Relaxed structures from a DFT study of Zr on B's site in BAs (F-43m)

They can include metastable forms and reference structures, such as a clean host or a free molecule. Learned potentials proposed many of the starting structures, and made any amorphous part.

A periodic cell (As27B26Zr, charge +1), relaxed in HSE06:
54
Lattice="-7.1767 0 7.1767 0 7.1767 7.1767 -7.1767 7.1767 0" pbc="T T T"
Zr -0.566 0.567 0.615
B -7.124 4.692 2.439
B -4.688 7.123 2.443
As -3.566 3.569 3.554
As -5.961 5.962 3.569
As -8.334 8.339 3.583
B -2.373 2.378 4.751
B -4.763 4.763 4.762
B -7.145 7.149 4.777
As -5.966 3.578 5.947
As -3.577 5.966 5.947
As -10.737 8.354 5.944
As -8.349 10.741 5.944
As -8.359 5.969 5.958
As -5.965 8.362 5.958
B -4.699 2.44 7.112
B -2.435 4.702 7.113
B -7.148 4.779 7.146
B -4.774 7.152 7.146
B -9.548 7.168 7.161
B -7.164 9.551 7.161
As -8.342 3.588 8.324
As -10.739 5.96 8.341
As -5.967 5.971 8.347
As -3.585 8.348 8.324
As -8.358 8.362 8.349
As -5.957 10.744 8.341
As -10.758 10.763 8.347
As -12.783 8.546 8.543
As -8.544 12.789 8.538
B -9.549 4.76 9.546
B -7.162 7.167 9.545
B -4.758 9.554 9.546
B -4.781 4.786 9.561
B -14.296 9.597 9.589
B -9.551 9.555 9.552
B -9.593 14.305 9.588
As -8.352 5.96 10.728
As -5.957 8.357 10.729
As -10.748 8.357 10.758
As -13.15 10.81 10.794
As -8.352 10.752 10.756
As -10.806 13.156 10.795
B -9.601 7.135 11.874
B -7.136 9.603 11.874
B -7.169 4.829 11.997
B -4.824 7.175 11.996
B -11.956 9.566 11.951
B -9.56 11.959 11.95
As -8.523 8.522 12.816
As -10.803 10.808 13.135
As -13.274 13.284 13.252
B -9.598 9.601 14.275
B -12.003 12.007 14.337

A periodic cell (As27B26Zr, net moment 1 μB), relaxed in HSE06:
54
Lattice="-7.1767 0 7.1767 0 7.1767 7.1767 -7.1767 7.1767 0" pbc="T T T"
Zr -6.421 6.446 0.682
As -3.61 3.61 3.546
As -6.015 6.01 3.589
As -8.395 8.395 3.559
B -2.415 2.414 4.765
B -4.796 4.801 4.756
B -7.207 7.208 4.771
As -5.993 3.604 5.949
As -10.784 8.393 5.947
As -8.392 10.788 5.948
As -8.383 5.993 5.955
As -3.599 5.994 5.951
As -5.993 8.384 5.957
B -4.746 2.466 7.147
B -2.462 4.748 7.147
B -9.572 7.211 7.139
B -7.21 9.576 7.142
B -7.184 4.801 7.158
B -4.798 7.185 7.158
As -8.395 3.607 8.336
As -10.745 6.02 8.311
As -5.988 5.99 8.348
As -8.385 8.388 8.344
As -3.599 8.39 8.337
As -6.021 10.754 8.316
As -10.764 10.766 8.352
As -13.042 8.705 8.522
As -8.667 13.043 8.505
B -9.598 4.801 9.534
B -7.186 7.188 9.54
B -4.798 9.597 9.531
B -7.227 2.491 9.609
B -4.795 4.795 9.555
B -11.919 7.246 9.595
B -2.474 7.215 9.608
B -9.57 9.566 9.569
B -7.245 11.918 9.606
As -8.398 5.995 10.719
As -5.992 8.394 10.723
As -13.178 10.772 10.749
As -10.766 13.173 10.749
As -10.714 8.368 10.806
As -8.371 10.712 10.802
B -7.22 4.751 11.852
B -4.746 7.209 11.863
B -11.966 9.571 11.949
B -9.51 7.183 12.005
B -7.179 9.514 12.003
B -9.57 11.961 11.951
As -13.02 13.002 12.773
As -10.719 10.715 13.135
As -8.215 8.218 13.276
B -11.934 11.938 14.235
B -9.506 9.507 14.32

A periodic cell (As27B26Zr, charge -1), relaxed in HSE06:
54
Lattice="-7.1767 0 7.1767 0 7.1767 7.1767 -7.1767 7.1767 0" pbc="T T T"
Zr -6.091 6.052 1.049
As -3.631 3.624 3.519
As -8.41 8.394 3.532
As -6.078 5.973 3.663
B -2.43 2.427 4.74
B -4.815 4.798 4.767
B -7.244 7.216 4.775
B -4.839 9.601 4.77
As -6.025 3.599 5.939
As -8.414 6.004 5.939
As -3.624 6.007 5.943
As -10.807 8.408 5.923
As -8.413 10.807 5.936
As -6.03 8.397 5.952
B -11.885 4.886 7.008
B -4.798 2.452 7.146
B -7.212 4.807 7.143
B -9.561 7.248 7.105
B -4.828 7.196 7.146
B -7.26 9.569 7.136
B -2.48 4.774 7.153
As -8.406 3.593 8.319
As -6.024 6.005 8.336
As -10.604 6.061 8.299
As -8.421 8.409 8.338
As -3.616 8.393 8.319
As -13.178 8.544 8.339
As -10.811 10.779 8.338
As -6.137 10.633 8.398
As -8.559 13.127 8.377
B -9.572 4.796 9.527
B -4.828 4.808 9.541
B -7.217 7.205 9.536
B -11.859 7.262 9.542
B -4.816 9.572 9.528
B -7.204 2.449 9.554
B -2.464 7.185 9.56
B -9.63 9.579 9.556
B -7.326 11.843 9.65
As -8.421 6.009 10.726
As -6.018 8.41 10.721
As -13.205 10.794 10.732
As -10.808 13.182 10.731
As -10.781 8.394 10.788
As -8.46 10.72 10.813
B -7.216 4.806 11.883
B -4.803 7.218 11.867
B -9.586 7.218 11.96
B -7.239 9.552 11.966
B -9.631 11.976 11.951
As -13.226 13.242 12.911
As -10.789 10.762 13.139
As -8.322 8.295 13.196
B -9.576 9.555 14.281

A periodic cell (As27B26Zr, net moment 1 μB), relaxed in HSE06:
54
Lattice="-7.1767 0 7.1767 0 7.1767 7.1767 -7.1767 7.1767 0" pbc="T T T"
Zr -0.739 0.729 0.689
B -7.12 4.684 2.435
As -3.56 3.565 3.551
As -5.953 5.958 3.559
As -8.331 8.344 3.59
B -9.554 4.78 4.776
B -4.757 4.762 4.768
B -7.139 7.145 4.773
B -9.55 9.55 4.76
As -3.561 5.957 5.95
As -5.952 3.562 5.952
As -8.352 5.967 5.96
As -10.747 8.358 5.955
As -5.961 8.358 5.958
As -8.354 10.748 5.953
B -7.136 4.774 7.146
B -4.772 7.14 7.143
B -9.548 7.167 7.16
B -7.162 9.549 7.16
B -11.886 9.601 7.152
B -9.599 11.885 7.152
As -8.325 3.597 8.321
As -10.747 5.963 8.338
As -5.96 5.964 8.347
As -3.599 8.333 8.315
As -5.952 10.745 8.338
As -8.358 8.361 8.35
As -10.758 10.76 8.354
As -12.864 8.481 8.505
As -8.479 12.827 8.524
B -9.55 4.756 9.534
B -7.159 7.164 9.542
B -4.748 9.551 9.537
B -11.873 7.138 9.609
B -14.275 9.612 9.611
B -9.55 9.556 9.557
B -11.951 11.961 9.57
B -9.603 14.282 9.6
As -8.356 5.959 10.726
As -10.756 8.356 10.749
As -5.949 8.358 10.722
As -13.148 10.818 10.807
As -8.345 10.756 10.751
As -10.808 13.158 10.809
B -9.601 7.144 11.866
B -7.126 9.602 11.856
B -7.17 4.836 12.004
B -4.834 7.171 12.006
B -11.951 9.566 11.953
As -8.501 8.525 12.777
As -10.803 10.813 13.137
As -13.304 13.305 13.271
B -9.587 9.591 14.238
B -12.016 12.02 14.324

A periodic cell (As27B26Zr, charge +2, net moment 1 μB), relaxed in HSE06:
54
Lattice="-7.1767 0 7.1767 0 7.1767 7.1767 -7.1767 7.1767 0" pbc="T T T"
Zr -0.534 0.547 0.652
As -3.57 3.573 3.553
As -5.971 5.972 3.564
As -8.335 8.343 3.588
B -2.379 2.383 4.742
B -4.771 4.77 4.745
B -7.149 7.154 4.772
As -5.97 3.594 5.944
As -3.594 5.97 5.941
As -10.735 8.357 5.946
As -8.353 10.739 5.946
As -8.361 5.974 5.962
As -5.969 8.366 5.962
B -4.702 2.45 7.084
B -2.447 4.705 7.082
B -7.151 4.785 7.143
B -4.779 7.155 7.143
B -9.55 7.171 7.158
B -7.167 9.554 7.158
As -8.337 3.593 8.333
As -10.737 5.963 8.343
As -3.587 8.343 8.332
As -5.96 10.742 8.343
As -5.973 5.979 8.353
As -8.36 8.364 8.352
As -10.762 10.767 8.377
As -12.758 8.613 8.568
As -8.607 12.765 8.558
B -9.551 4.763 9.548
B -7.167 7.172 9.545
B -4.76 9.555 9.547
B -4.791 4.799 9.566
B -11.874 7.132 9.598
B -14.294 9.612 9.594
B -9.548 9.552 9.553
B -7.133 11.877 9.594
B -9.603 14.304 9.59
As -8.354 5.963 10.732
As -5.96 8.359 10.732
As -10.749 8.366 10.771
As -13.147 10.823 10.819
As -8.359 10.752 10.77
As -10.815 13.155 10.819
B -9.601 7.134 11.878
B -7.136 9.599 11.88
B -7.176 4.84 12.002
B -4.834 7.183 12.001
B -11.953 9.571 11.957
B -9.565 11.957 11.956
As -8.508 8.505 12.844
As -10.796 10.802 13.154
As -13.273 13.282 13.276
B -9.583 9.587 14.283
B -11.998 12.004 14.341

A periodic cell (As27B26Zr, charge -1, net moment 2 μB), relaxed in HSE06:
54
Lattice="-7.1767 0 7.1767 0 7.1767 7.1767 -7.1767 7.1767 0" pbc="T T T"
Zr -6.299 6.283 0.888
As -3.638 3.618 3.537
As -8.417 8.398 3.54
As -6.037 6.026 3.635
B -2.439 2.418 4.75
B -4.824 4.806 4.752
B -7.241 7.22 4.771
As -6.022 3.61 5.938
As -8.416 6.004 5.944
As -3.63 6.003 5.935
As -10.821 8.399 5.936
As -6.024 8.396 5.944
As -8.421 10.802 5.933
B -4.786 2.479 7.14
B -7.213 4.81 7.147
B -2.5 4.768 7.133
B -9.596 7.222 7.128
B -4.828 7.195 7.147
B -7.244 9.576 7.126
As -8.416 3.607 8.329
As -10.735 6.027 8.299
As -6.017 6 8.34
As -8.415 8.396 8.335
As -3.623 8.396 8.329
As -6.043 10.709 8.296
As -10.795 10.778 8.334
As -13.09 8.656 8.442
As -8.67 13.075 8.428
B -9.611 4.809 9.532
B -4.821 4.802 9.543
B -7.216 7.197 9.535
B -4.825 9.589 9.533
B -7.226 2.476 9.583
B -2.49 7.204 9.58
B -11.932 7.268 9.602
B -9.598 9.585 9.551
B -7.291 11.915 9.589
As -8.419 6.003 10.724
As -6.022 8.399 10.727
As -13.202 10.781 10.737
As -10.798 13.183 10.735
As -10.738 8.382 10.79
As -8.397 10.727 10.787
B -7.223 4.77 11.861
B -4.789 7.198 11.864
B -11.991 9.583 11.938
B -9.6 11.973 11.936
B -9.548 7.205 11.993
B -7.223 9.531 11.993
As -13.111 13.086 12.858
As -10.755 10.738 13.127
As -8.268 8.251 13.262
B -11.961 11.932 14.225
B -9.549 9.531 14.301

A periodic cell (As27B26Zr, charge +1), relaxed in DD-RSH-CAM:
54
Lattice="-7.1767 0 7.1767 0 7.1767 7.1767 -7.1767 7.1767 0" pbc="T T T"
Zr -0.568 0.569 0.617
B -7.122 4.692 2.439
B -4.688 7.121 2.444
As -3.566 3.569 3.554
As -5.962 5.963 3.569
As -8.333 8.338 3.582
B -2.373 2.378 4.75
B -4.763 4.763 4.762
B -7.145 7.149 4.778
As -5.967 3.578 5.947
As -3.577 5.966 5.947
As -10.736 8.353 5.943
As -8.348 10.741 5.943
As -8.359 5.969 5.958
As -5.965 8.362 5.959
B -4.699 2.44 7.11
B -2.435 4.702 7.11
B -7.148 4.779 7.146
B -4.774 7.152 7.146
B -9.548 7.168 7.161
B -7.164 9.551 7.161
As -8.342 3.588 8.323
As -10.739 5.959 8.339
As -5.967 5.971 8.347
As -3.584 8.347 8.324
As -8.358 8.362 8.35
As -5.957 10.744 8.339
As -10.758 10.763 8.347
As -12.782 8.546 8.543
As -8.544 12.79 8.538
B -9.549 4.759 9.546
B -7.162 7.167 9.545
B -4.757 9.554 9.546
B -4.781 4.786 9.561
B -14.296 9.597 9.589
B -9.551 9.555 9.553
B -9.593 14.306 9.589
As -8.351 5.96 10.728
As -5.957 8.357 10.728
As -10.748 8.357 10.759
As -13.15 10.81 10.794
As -8.352 10.752 10.756
As -10.806 13.155 10.796
B -9.601 7.133 11.874
B -7.135 9.602 11.874
B -7.169 4.83 11.997
B -4.825 7.175 11.997
B -11.956 9.565 11.951
B -9.56 11.959 11.95
As -8.522 8.52 12.818
As -10.803 10.808 13.135
As -13.279 13.289 13.256
B -9.597 9.6 14.276
B -12.004 12.008 14.336

A periodic cell (As27B26Zr, net moment 1 μB), relaxed in DD-RSH-CAM:
54
Lattice="-7.1767 0 7.1767 0 7.1767 7.1767 -7.1767 7.1767 0" pbc="T T T"
Zr -6.426 6.447 0.679
As -3.609 3.611 3.545
As -6.015 6.01 3.589
As -8.394 8.394 3.559
B -2.415 2.415 4.765
B -4.795 4.801 4.755
B -7.207 7.207 4.772
As -5.993 3.604 5.949
As -10.782 8.393 5.946
As -8.391 10.787 5.948
As -8.383 5.993 5.956
As -3.599 5.993 5.952
As -5.992 8.384 5.958
B -4.745 2.467 7.144
B -2.461 4.747 7.146
B -9.573 7.211 7.14
B -7.21 9.575 7.143
B -7.184 4.802 7.159
B -4.797 7.184 7.159
As -8.395 3.607 8.336
As -10.745 6.019 8.31
As -5.987 5.99 8.35
As -8.385 8.387 8.344
As -3.598 8.389 8.337
As -6.021 10.753 8.315
As -10.764 10.767 8.352
As -13.041 8.706 8.52
As -8.664 13.043 8.503
B -9.599 4.802 9.533
B -7.187 7.188 9.54
B -4.798 9.596 9.531
B -7.228 2.49 9.609
B -4.795 4.795 9.556
B -11.919 7.244 9.593
B -2.473 7.215 9.608
B -9.57 9.566 9.569
B -7.243 11.917 9.606
As -8.398 5.995 10.718
As -5.992 8.395 10.723
As -13.178 10.771 10.75
As -10.715 8.368 10.806
As -8.372 10.712 10.803
As -10.766 13.173 10.75
B -7.221 4.751 11.853
B -4.745 7.211 11.863
B -9.511 7.181 12.005
B -7.177 9.515 12.003
B -11.967 9.571 11.95
B -9.57 11.961 11.952
As -13.023 13.006 12.773
As -10.721 10.717 13.135
As -8.214 8.218 13.275
B -11.936 11.941 14.237
B -9.507 9.507 14.321

A periodic cell (As27B26Zr, charge -1), relaxed in DD-RSH-CAM:
54
Lattice="-7.1767 0 7.1767 0 7.1767 7.1767 -7.1767 7.1767 0" pbc="T T T"
Zr -6.087 6.05 1.058
As -3.63 3.623 3.52
As -8.411 8.395 3.533
As -6.079 5.973 3.666
B -2.43 2.426 4.742
B -4.814 4.799 4.766
B -7.244 7.216 4.776
B -4.839 9.601 4.769
As -6.024 3.6 5.937
As -8.414 6.004 5.939
As -3.624 6.007 5.942
As -10.807 8.407 5.924
As -8.413 10.808 5.937
As -6.029 8.397 5.951
B -11.888 4.879 7.01
B -4.798 2.453 7.144
B -7.212 4.807 7.142
B -9.56 7.246 7.105
B -4.828 7.196 7.146
B -7.258 9.569 7.135
B -2.48 4.777 7.153
As -8.407 3.592 8.319
As -6.024 6.005 8.335
As -10.603 6.058 8.299
As -8.42 8.408 8.338
As -3.615 8.392 8.318
As -13.185 8.544 8.332
As -10.812 10.781 8.338
As -6.131 10.631 8.395
As -8.557 13.136 8.373
B -9.572 4.794 9.529
B -4.829 4.809 9.541
B -7.217 7.205 9.536
B -11.86 7.26 9.542
B -4.812 9.572 9.529
B -7.205 2.449 9.556
B -2.465 7.186 9.563
B -9.63 9.579 9.553
B -7.323 11.845 9.647
As -8.422 6.008 10.726
As -6.017 8.41 10.721
As -13.206 10.795 10.733
As -10.81 13.182 10.733
As -10.782 8.394 10.786
As -8.459 10.72 10.81
B -7.218 4.807 11.885
B -4.805 7.217 11.871
B -9.63 11.976 11.95
B -9.586 7.217 11.96
B -7.237 9.553 11.964
As -13.239 13.251 12.918
As -10.787 10.761 13.138
As -8.317 8.292 13.195
B -9.574 9.553 14.281

A periodic cell (As27B26Zr, net moment 1 μB), relaxed in DD-RSH-CAM:
54
Lattice="-7.1767 0 7.1767 0 7.1767 7.1767 -7.1767 7.1767 0" pbc="T T T"
Zr -0.74 0.73 0.691
B -7.117 4.683 2.436
As -3.56 3.565 3.55
As -5.952 5.958 3.56
As -8.33 8.343 3.591
B -9.555 4.781 4.776
B -4.756 4.761 4.769
B -7.139 7.145 4.774
B -9.55 9.55 4.759
As -3.562 5.957 5.949
As -5.953 3.563 5.952
As -8.352 5.967 5.96
As -10.746 8.357 5.953
As -5.961 8.358 5.958
As -8.352 10.747 5.951
B -7.136 4.774 7.146
B -4.771 7.141 7.143
B -11.885 9.602 7.149
B -9.599 11.884 7.149
B -9.548 7.166 7.16
B -7.161 9.549 7.161
As -8.324 3.597 8.32
As -10.747 5.962 8.337
As -5.96 5.964 8.346
As -3.599 8.334 8.314
As -8.358 8.361 8.35
As -5.951 10.744 8.336
As -10.758 10.76 8.354
As -12.86 8.483 8.507
As -8.48 12.823 8.526
B -9.549 4.755 9.535
B -7.159 7.163 9.542
B -4.747 9.551 9.537
B -11.872 7.135 9.611
B -14.277 9.612 9.611
B -9.55 9.556 9.557
B -11.951 11.962 9.57
B -9.603 14.284 9.6
As -8.355 5.958 10.725
As -5.949 8.357 10.72
As -10.756 8.356 10.75
As -13.15 10.819 10.806
As -8.345 10.756 10.751
As -10.809 13.16 10.809
B -9.602 7.141 11.866
B -7.124 9.602 11.855
B -7.169 4.838 12.006
B -4.836 7.17 12.008
B -11.952 9.567 11.953
As -8.501 8.525 12.774
As -10.802 10.812 13.136
As -13.313 13.314 13.278
B -9.587 9.591 14.239
B -12.018 12.022 14.322

A periodic cell (As27B26Zr, charge +2, net moment 1 μB), relaxed in DD-RSH-CAM:
54
Lattice="-7.1767 0 7.1767 0 7.1767 7.1767 -7.1767 7.1767 0" pbc="T T T"
Zr -0.541 0.554 0.655
As -3.57 3.574 3.554
As -5.971 5.972 3.564
As -8.335 8.342 3.588
B -2.379 2.383 4.742
B -4.771 4.77 4.746
B -7.149 7.153 4.772
As -5.971 3.593 5.944
As -3.594 5.971 5.941
As -10.734 8.356 5.946
As -8.352 10.738 5.946
As -8.361 5.974 5.962
As -5.969 8.365 5.962
B -4.702 2.45 7.083
B -2.447 4.705 7.081
B -7.151 4.785 7.143
B -4.779 7.155 7.143
B -9.55 7.171 7.158
B -7.166 9.554 7.158
As -8.336 3.593 8.333
As -10.737 5.962 8.342
As -3.587 8.343 8.332
As -5.959 10.742 8.342
As -5.973 5.979 8.353
As -8.36 8.364 8.352
As -10.762 10.767 8.376
As -12.758 8.611 8.568
As -8.605 12.765 8.558
B -9.551 4.762 9.547
B -7.167 7.172 9.545
B -4.759 9.555 9.546
B -4.791 4.798 9.565
B -11.874 7.129 9.599
B -14.295 9.612 9.594
B -9.548 9.552 9.553
B -7.131 11.877 9.595
B -9.603 14.305 9.591
As -8.353 5.962 10.732
As -5.959 8.359 10.732
As -10.749 8.366 10.771
As -13.147 10.823 10.819
As -8.359 10.752 10.77
As -10.815 13.155 10.819
B -9.601 7.132 11.878
B -7.135 9.599 11.88
B -7.175 4.841 12.003
B -4.835 7.182 12.002
B -11.952 9.57 11.957
B -9.564 11.957 11.956
As -8.508 8.505 12.843
As -10.796 10.803 13.153
As -13.28 13.289 13.281
B -9.583 9.587 14.283
B -12 12.005 14.339

A periodic cell (As27B26Zr, charge -1, net moment 2 μB), relaxed in DD-RSH-CAM:
54
Lattice="-7.1767 0 7.1767 0 7.1767 7.1767 -7.1767 7.1767 0" pbc="T T T"
Zr -6.303 6.287 0.885
As -3.637 3.617 3.537
As -8.418 8.398 3.541
As -6.037 6.026 3.635
B -4.824 4.806 4.75
B -2.439 2.418 4.751
B -7.242 7.22 4.771
As -6.022 3.611 5.936
As -8.415 6.004 5.944
As -3.631 6.003 5.934
As -10.82 8.399 5.936
As -6.024 8.396 5.943
As -8.421 10.801 5.933
B -4.785 2.48 7.138
B -7.213 4.81 7.148
B -2.501 4.768 7.131
B -9.596 7.222 7.129
B -4.828 7.195 7.147
B -7.244 9.576 7.127
As -8.417 3.608 8.328
As -10.736 6.026 8.298
As -6.017 6 8.34
As -8.415 8.395 8.335
As -3.623 8.397 8.328
As -6.043 10.71 8.295
As -10.794 10.778 8.335
As -13.091 8.659 8.443
As -8.672 13.076 8.428
B -9.613 4.808 9.532
B -4.821 4.802 9.544
B -7.216 7.197 9.535
B -4.825 9.59 9.533
B -7.229 2.477 9.585
B -2.491 7.207 9.582
B -11.932 7.265 9.602
B -9.598 9.585 9.551
B -7.289 11.916 9.589
As -8.419 6.003 10.723
As -6.022 8.399 10.726
As -13.202 10.781 10.737
As -10.798 13.182 10.736
As -10.737 8.381 10.791
As -8.395 10.726 10.786
B -7.226 4.769 11.861
B -4.788 7.2 11.864
B -11.991 9.583 11.938
B -9.6 11.973 11.937
B -9.546 7.203 11.996
B -7.222 9.529 11.995
As -13.112 13.087 12.856
As -10.755 10.738 13.126
As -8.26 8.243 13.269
B -11.962 11.933 14.226
B -9.547 9.529 14.301

A periodic cell (As27B26Zr, charge +1), relaxed in HSE06:
54
Lattice="-7.1767 0 7.1767 0 7.1767 7.1767 -7.1767 7.1767 0" pbc="T T T"
Zr -6.615 6.606 0.606
B -2.49 0.054 2.444
B -0.058 2.487 2.445
B -2.425 4.801 2.375
As -3.617 3.607 3.56
As -6.024 6.012 3.582
As -8.397 8.39 3.574
B -0.046 4.748 4.701
B -2.417 2.414 4.765
B -4.809 4.8 4.756
B -7.21 7.202 4.779
B -2.356 7.178 4.824
B -4.795 9.57 4.779
As -6.01 3.609 5.948
As -3.62 5.998 5.949
As -8.392 5.991 5.962
As -10.781 8.388 5.952
As -5.999 8.382 5.963
As -8.394 10.775 5.954
B -4.745 2.477 7.117
B -2.478 4.741 7.117
B -9.581 7.204 7.147
B -7.21 9.573 7.149
B -7.192 4.803 7.164
B -4.808 7.185 7.164
B -2.358 9.527 7.172
As -8.4 3.614 8.346
As -10.77 6.008 8.326
As -3.622 8.392 8.348
As -10.772 10.769 8.347
As -6.017 10.762 8.329
As -5.999 5.991 8.354
As -8.392 8.382 8.353
As -12.992 8.745 8.542
As -8.745 12.988 8.543
B -7.194 7.187 9.548
B -4.801 4.8 9.554
B -11.943 7.226 9.589
B -9.578 9.568 9.564
B -4.81 9.593 9.553
B -7.242 11.93 9.593
As -8.401 5.997 10.733
As -6.008 8.393 10.737
As -10.73 8.373 10.798
As -8.387 10.717 10.801
As -13.177 10.78 10.759
As -10.782 13.174 10.761
B -4.753 7.219 11.877
B -7.194 9.52 12.005
B -9.58 11.963 11.957
As -13.009 13.006 12.819
As -10.732 10.722 13.143
As -8.27 8.246 13.267
B -11.938 11.93 14.281

A periodic cell (As27B26Zr, charge +1), relaxed in DD-RSH-CAM:
54
Lattice="-7.1767 0 7.1767 0 7.1767 7.1767 -7.1767 7.1767 0" pbc="T T T"
Zr -6.613 6.605 0.611
B -2.49 0.056 2.444
B -0.06 2.487 2.445
B -2.426 4.801 2.375
As -3.617 3.607 3.56
As -6.024 6.012 3.582
As -8.397 8.389 3.574
B -0.047 4.748 4.701
B -2.417 2.414 4.766
B -4.809 4.8 4.755
B -7.21 7.202 4.779
B -2.355 7.179 4.825
B -4.796 9.571 4.779
As -6.011 3.61 5.947
As -3.621 5.999 5.948
As -8.392 5.99 5.962
As -10.781 8.388 5.952
As -5.999 8.383 5.963
As -8.393 10.775 5.954
B -4.745 2.477 7.114
B -2.478 4.74 7.115
B -9.581 7.204 7.148
B -7.21 9.573 7.149
B -7.192 4.803 7.164
B -4.808 7.185 7.164
B -2.357 9.526 7.171
As -8.401 3.614 8.345
As -10.771 6.008 8.326
As -3.621 8.393 8.346
As -10.773 10.768 8.347
As -6.017 10.763 8.329
As -5.998 5.991 8.354
As -8.392 8.382 8.353
As -12.991 8.744 8.542
As -8.745 12.988 8.543
B -7.194 7.187 9.549
B -4.801 4.8 9.554
B -11.942 7.225 9.59
B -9.578 9.568 9.564
B -4.81 9.593 9.552
B -7.241 11.93 9.593
As -8.401 5.997 10.732
As -6.008 8.393 10.736
As -10.729 8.374 10.799
As -8.387 10.717 10.801
As -13.178 10.78 10.758
As -10.782 13.175 10.761
B -4.753 7.221 11.877
B -7.195 9.519 12.006
B -9.58 11.964 11.957
As -13.011 13.008 12.82
As -10.732 10.722 13.142
As -8.265 8.241 13.271
B -11.939 11.93 14.282
